Monoclinic RbLiCuAs from first principles

RbLiCuAs was modelled from RbNaCuAs (P21/m) by replacing Na by Li.

Method
GPAW relaxed the cell in PBEsol, with GPAW's PBE PAW data sets, plane waves to 550 eV, Gaussian smearing of 0.02 eV. A copy was also relaxed with the hybrid HSE06 (VASP), the machine-learned potential PET-MAD-S 1.6 and r2SCAN (GPAW).

Computing times, on virtual CPUs of a shared Intel Xeon server
Method | k-points | One run
PBEsol (GPAW) | 5×5×5 | 1.9 min on 2 CPUs
r2SCAN (GPAW) | 5×5×5 | 1.8 min on 8 CPUs
TASK (VASP) | 5×5×5 | not given
M11 (VASP) | 3×3×3 | not given
HSE06 (VASP) | 3×3×3 | not given
PET-MAD-S 1.6 | n/a | under 1 s on 1 CPU
One run is the wall time to compute the 8-atom cell from scratch, at fixed geometry with those k-points, plus any analysis of its bands, orbitals and charges, which differs between methods. Semilocal runs correct the energies, forces and stresses of HSE06 (VASP) for a coarse k-mesh, and a single run's time leaves them out.

The HSE06 k-mesh is coarse, which can put its gap about 0.05 eV off.

Properties
Band gap (eV): PBEsol gives 0.45, HSE06 gives 1.35, r2SCAN gives 0.69
Formation energy (eV/atom): PBEsol gives −0.377, HSE06 gives −0.503, PET-MAD-S 1.6 gives −0.514
Volume per atom (Å³): PBEsol gives 25.12, HSE06 gives 25.93, PET-MAD-S 1.6 gives 25.35, r2SCAN gives 25.68
Bulk modulus (GPa): PBEsol gives 25, PET-MAD-S 1.6 gives 26, r2SCAN gives 25
Harmonic-mean electron mass (m_e): PBEsol gives 0.294, HSE06 gives 0.386
Harmonic-mean hole mass (m_e): PBEsol gives 0.27, HSE06 gives 0.38

In PBEsol the gap is indirect; the valence edge is mainly Cu d and As p. M11 typically makes a semiconductor's gap 4.2 eV too wide. The hybrid M11 in the program VASP disagrees on the band gap, giving 5.68 eV.

Stability
At 0 K, PBEsol finds no imaginary vibration at the zone centre.

Structure
The crystal is monoclinic (P21/m). Its primitive cell in POSCAR format:
RbLiCuAs
1.0
6.4827 0 0.5746
0 4.935 0
-1.0069 0 6.1915
Li Cu As Rb
2 2 2 2
Direct
0.9376 0.75 0.6024
0.0624 0.25 0.3976
0 0.5 0
0 0 0
0.1707 0.75 0.2738
0.8293 0.25 0.7262
0.4408 0.75 0.7705
0.5592 0.25 0.2295